Orthorhombic Sc8Sn2SeS5 from first principles

Sc8Sn2SeS5 was built from Sc4GeSe3 (Cmmm) by replacing Ge by Sn, then replacing 83.3% of the Se by S in an ordered pattern.

The geometry is from r2SCAN (our DFT code, 500 eV cutoff) under symmetry constraints. Values from the hybrid HSE06 (our DFT code) and PBEsol (our DFT code) follow a separate relaxation.

Computing times, on virtual CPUs of a shared AMD EPYC server
Method | k-points | One run
r2SCAN (our DFT code) | 5×5×5 | 1.8 min on 1 CPU
r2SCAN (VASP) | 5×5×5 | not given
PBEsol (our DFT code) | 5×5×5 | 51 s on 1 CPU
r2SCAN+SOC (our DFT code) | 5×5×5 | 76 s on 4 CPUs
HSE06 (our DFT code) | 5×5×5 | 58 s on 8 CPUs
HISS (our DFT code) | 5×5×5 | 59 s on 8 CPUs
One run is the wall time to compute the 16-atom cell from scratch, at fixed geometry with those k-points, plus any analysis of its bands, orbitals and charges, which differs between methods.

The formation energy's elemental references include the S8 molecule. HSE06 tends to make a metal's bands too wide and its moments too large, so a GGA is often nearer to measurement. The density of states is a broadened average over interpolated bands, and can be 20% or more from the value at the Fermi level itself. The k-mesh alone can make changes of about 3% in the density of states, so its trend here is hardly resolved.

Property | r2SCAN | HSE06 | PBEsol
Formation energy (eV/atom) | −1.669 | −1.589 | −1.556
Volume per atom (Å³) | 20.03 | 19.83 | 19.24
Bulk modulus (GPa) | n/a | n/a | 91
Density of states within 0.4 eV of E_F (states/eV per atom) | 0.44 | 0.34 | 0.46

It has no band gap in r2SCAN, and the states at the Fermi level are mainly Sc d. It has none in HSE06 or HISS either.

At 0 K, the machine-learned potential PET-MAD-S 1.6 finds no imaginary vibration at the zone centre. Its r2SCAN energy of mixing from Sc4SnSe3 and Sc4SnS3 in the Cmmm structure is +17 meV/atom.

The crystal is orthorhombic (Immm). Its primitive cell in POSCAR format:
Sc8Sn2SeS5
1.0
7.609 0 0
3.8045 3.8657 -5.4464
3.8045 3.8657 5.4464
Sc Sn S Se
8 2 5 1
Direct
0.7686 0.236 0.236
0.2595 0.236 0.236
0.2405 0.764 0.764
0.7314 0.764 0.764
0.75 0.7531 0.2469
0.25 0.7574 0.2426
0.75 0.2469 0.7531
0.25 0.2426 0.7574
0.75 0.5 0.5
0.25 0.5 0.5
0.25 0 0
0.75 0 0.5
0.25 0 0.5
0.75 0.5 0
0.25 0.5 0
0.75 0 0